Relaxed structures: SnSi3C4

One point defect at a time was put into strained SnSi3C4: Si-on-C antisite (site 3 of 4); Si vacancy (site 2 of 3); Sn vacancy. The perfect cell has 32 atoms. Its lattice was held, and the atoms relaxed.

A neutral Si-on-C antisite (site 3 of 4) in SnSi3C4 (P3m1), under -1.5% of biaxial strain in the (0001) plane (on the ordered crystal's own axes), 32-atom cell, relaxed in PBEsol:
{"group": "P3m1", "cell": {"a": 6.295, "c": 10.588}, "sites": [["C", "1a", 0, 0, 0.0186], ["C", "1b", "1/3", "2/3", 0.2562], ["C", "1c", "2/3", "1/3", 0.7269], ["C", "3d", 0.0009, 0.5004, 0.0203], ["C", "3d", 0.1704, 0.3409, 0.7307], ["C", "3d", 0.3408, 0.1704, 0.2499], ["C", "3d", 0.5007, 0.0013, 0.4925], ["Si", "1a", 0, 0, 0.2868], ["Si", "1a", 0, 0, 0.4888], ["Si", "1b", "1/3", "2/3", 0.0775], ["Si", "1c", "2/3", "1/3", 0.553], ["Si", "3d", 0.0001, 0.5, 0.3139], ["Si", "3d", 0.1831, 0.3663, 0.5585], ["Si", "3d", 0.337, 0.1685, 0.0739], ["Sn", "1a", 0, 0, 0.8098], ["Sn", "3d", 0.5009, 0.0017, 0.8185]]}

A neutral Si vacancy (site 2 of 3) in SnSi3C4 (P3m1), under -1.5% of biaxial strain in the (0001) plane (on the ordered crystal's own axes), 32-atom cell, spin-polarized, relaxed in PBEsol:
{"group": "P3m1", "cell": {"a": 6.295, "c": 10.588}, "sites": [["C", "1a", 0, 0, 0.7059], ["C", "1b", "1/3", "2/3", 0.0247], ["C", "1b", "1/3", "2/3", 0.494], ["C", "1c", "2/3", "1/3", 0.2468], ["C", "3d", 0.0018, 0.5009, 0.7296], ["C", "3d", 0.1664, 0.3328, 0.2584], ["C", "3d", 0.3323, 0.1662, 0.0201], ["C", "3d", 0.3906, 0.1953, 0.4863], ["Si", "1b", "1/3", "2/3", 0.3157], ["Si", "1c", "2/3", "1/3", 0.0716], ["Si", "3d", 0.0063, 0.5032, 0.5571], ["Si", "3d", 0.1658, 0.3317, 0.0783], ["Si", "3d", 0.3381, 0.169, 0.3122], ["Sn", "1b", "1/3", "2/3", 0.8209], ["Sn", "3d", 0.3217, 0.1609, 0.812]]}

A neutral Sn vacancy in SnSi3C4 (P3m1), under -1.5% of biaxial strain in the (0001) plane (on the ordered crystal's own axes), 32-atom cell, spin-polarized, relaxed in PBEsol:
{"group": "P3m1", "cell": {"a": 6.295, "c": 10.588}, "sites": [["C", "1a", 0, 0, 0.7241], ["C", "1b", "1/3", "2/3", 0.0357], ["C", "1b", "1/3", "2/3", 0.4882], ["C", "1c", "2/3", "1/3", 0.2554], ["C", "3d", 0.0289, 0.5145, 0.7265], ["C", "3d", 0.1659, 0.3317, 0.2556], ["C", "3d", 0.3333, 0.1667, 0.4922], ["C", "3d", 0.3334, 0.1667, 0.0193], ["Si", "1a", 0, 0, 0.5495], ["Si", "1b", "1/3", "2/3", 0.3101], ["Si", "1c", "2/3", "1/3", 0.0761], ["Si", "3d", 0.0036, 0.5018, 0.5505], ["Si", "3d", 0.1664, 0.3329, 0.0751], ["Si", "3d", 0.3332, 0.1666, 0.3134], ["Sn", "3d", 0.3343, 0.1671, 0.8138]]}
